Relaxed structures: HfSnS4

One point defect at a time was put into HfSnS4: S-on-Sn antisite; Sn-on-Hf antisite. The perfect cell has 24 atoms. Its lattice was held, and the atoms relaxed.

A neutral S-on-Sn antisite in HfSnS4 (P-3m1), 24-atom cell, relaxed in r2SCAN+D3(BJ) (VASP):
{"group": "P-3m1", "cell": {"a": 7.277, "c": 11.81}, "sites": [["Hf", "1a", 0, 0, 0], ["Hf", "3e", 0, 0.5, 0], ["S", "1b", 0, 0, 0.5], ["S", "2d", "1/3", "2/3", 0.3768], ["S", "2d", "1/3", "2/3", 0.8785], ["S", "6i", 0.1606, 0.3213, 0.6212], ["S", "6i", 0.1668, 0.3336, 0.1205], ["Sn", "3f", 0, 0.5, 0.5]]}

A neutral S-on-Sn antisite in HfSnS4 (P-3m1), 24-atom cell, relaxed in PBE+D3(BJ) (VASP):
{"group": "P-3m1", "cell": {"a": 7.262, "c": 11.576}, "sites": [["Hf", "1a", 0, 0, 0], ["Hf", "3e", 0, 0.5, 0], ["S", "1b", 0, 0, 0.5], ["S", "2d", "1/3", "2/3", 0.3726], ["S", "2d", "1/3", "2/3", 0.8746], ["S", "6i", 0.1596, 0.3191, 0.625], ["S", "6i", 0.1668, 0.3336, 0.1242], ["Sn", "3f", 0, 0.5, 0.5]]}

A neutral Sn-on-Hf antisite in HfSnS4 (P-3m1), 24-atom cell, relaxed in r2SCAN+D3(BJ) (VASP):
{"group": "P-3m1", "cell": {"a": 7.277, "c": 11.81}, "sites": [["Hf", "3e", 0, 0.5, 0], ["S", "2d", "1/3", "2/3", 0.3754], ["S", "2d", "1/3", "2/3", 0.8795], ["S", "6i", 0.1668, 0.3337, 0.6242], ["S", "6i", 0.1678, 0.3357, 0.1225], ["Sn", "1a", 0, 0, 0], ["Sn", "1b", 0, 0, 0.5], ["Sn", "3f", 0, 0.5, 0.5]]}

A neutral Sn-on-Hf antisite in HfSnS4 (P-3m1), 24-atom cell, relaxed in PBE+D3(BJ) (VASP):
{"group": "P-3m1", "cell": {"a": 7.262, "c": 11.576}, "sites": [["Hf", "3e", 0, 0.5, 0], ["S", "2d", "1/3", "2/3", 0.3709], ["S", "2d", "1/3", "2/3", 0.8756], ["S", "6i", 0.1669, 0.3337, 0.6285], ["S", "6i", 0.1687, 0.3375, 0.1265], ["Sn", "1a", 0, 0, 0], ["Sn", "1b", 0, 0, 0.5], ["Sn", "3f", 0, 0.5, 0.5]]}
